BeHg2Te2Se (Cm)

This crystal was modelled from BeZn2Te3 (P3m1; itself made from ZnTe by substitution) by replacing 33.3% of the Te by Se in an ordered pattern, then replacing Zn by Hg.

Structure relaxed by PBEsol in our DFT code. Also run on that structure: the hybrid HSE06 (VASP). Relaxed separately: the machine-learned potential PET-MAD-S 1.6.

Computing times, on virtual CPUs of a shared AMD EPYC server
Method | k-points | One run
PBEsol (our DFT code) | 6×4×6 | 3 min on 1 CPU
r2SCAN (our DFT code) | 6×4×6 | 2 min on 2 CPUs
mBEEF (VASP) | 6×4×6 | not given
HSE06 (VASP) | 4×2×4 | not given
HSE12 (VASP) | 4×2×4 | not given
PET-MAD-S 1.6 | n/a | under 1 s on 1 CPU
One run is the wall time to compute the 12-atom cell from scratch, at fixed geometry with those k-points, plus any analysis of its bands, orbitals and charges, which differs between methods.

A machine-learned potential finds that this structure, once disturbed, distorts and gains at least 35 meV per atom. Spin-orbit coupling is left out of the properties listed below, though the crystal holds Hg and Te.

data_BeHg2Te2Se
_symmetry_space_group_name_H-M 'Cm'
_symmetry_Int_Tables_number 8
_cell_length_a 22.613
_cell_length_b 4.29
_cell_length_c 7.386
_cell_angle_alpha 90
_cell_angle_beta 108.86
_cell_angle_gamma 90
loop_
_atom_site_label
_atom_site_fract_x
_atom_site_fract_y
_atom_site_fract_z
Be1 0.7532 0 0.7754
Be2 0.253 0 0.2359
Hg1 0.0728 0 0.7269
Hg2 0.5957 0 0.2661
Hg3 0.9044 0 0.2362
Hg4 0.4099 0 0.746
Te1 0.6399 0 0.6553
Te2 0.1414 0 0.1221
Se1 0.7811 0 0.1139
Te3 0.2802 0 0.6174
Te4 0.4651 0 0.1374
Se2 0.9533 0 0.6175

Property | Method and value
Band gap (eV) | PBEsol gives 0.00, HSE06 gives 0.59
Formation energy (eV/atom) | PBEsol gives −0.158, PET-MAD-S 1.6 gives −0.249
Volume per atom (Å³) | PBEsol gives 28.26, PET-MAD-S 1.6 gives 29.11
Highest TO phonon at Γ (cm⁻¹) | PBEsol gives 466, PET-MAD-S 1.6 gives 478

It has no band gap in PBEsol.

At 0 K, PBEsol finds a vibration that is very soft or unstable.